Relaxed structures: Pb

In pure Pb, a fraction x of the Pb atoms was replaced by Cd. Every composition used one cell of 4 atoms, and the atoms and the lattice relaxed.

Pb (Fm-3m), relaxed in r2SCAN (VASP):
{"group": "Fm-3m", "cell": {"a": 5.001}, "sites": [["Pb", "4a", 0, 0, 0]]}

CdPb3 (Pm-3m), relaxed in r2SCAN (VASP):
{"group": "Pm-3m", "cell": {"a": 4.891}, "sites": [["Cd", "1a", 0, 0, 0], ["Pb", "3c", 0, 0.5, 0.5]]}

CdPb3 (Pm-3m), relaxed in PBEsol (VASP):
{"group": "Pm-3m", "cell": {"a": 4.831}, "sites": [["Cd", "1a", 0, 0, 0], ["Pb", "3c", 0, 0.5, 0.5]]}

CdPb (P4/mmm), relaxed in r2SCAN (VASP):
{"group": "P4/mmm", "cell": {"a": 3.428, "c": 4.579}, "sites": [["Cd", "1a", 0, 0, 0], ["Pb", "1d", 0.5, 0.5, 0.5]]}

CdPb (P4/mmm), relaxed in PBEsol (VASP):
{"group": "P4/mmm", "cell": {"a": 3.394, "c": 4.506}, "sites": [["Cd", "1a", 0, 0, 0], ["Pb", "1d", 0.5, 0.5, 0.5]]}

Cd3Pb (Pm-3m), unstable to distortion according to a learned potential, relaxed in r2SCAN (VASP):
{"group": "Pm-3m", "cell": {"a": 4.615}, "sites": [["Cd", "3d", 0, 0, 0.5], ["Pb", "1b", 0.5, 0.5, 0.5]]}

Cd3Pb (Pm-3m), unstable to distortion according to a learned potential, relaxed in PBEsol (VASP):
{"group": "Pm-3m", "cell": {"a": 4.563}, "sites": [["Cd", "3d", 0, 0, 0.5], ["Pb", "1b", 0.5, 0.5, 0.5]]}

Cd (Fm-3m), relaxed in r2SCAN (VASP):
{"group": "Fm-3m", "cell": {"a": 4.438}, "sites": [["Cd", "4a", 0, 0, 0]]}
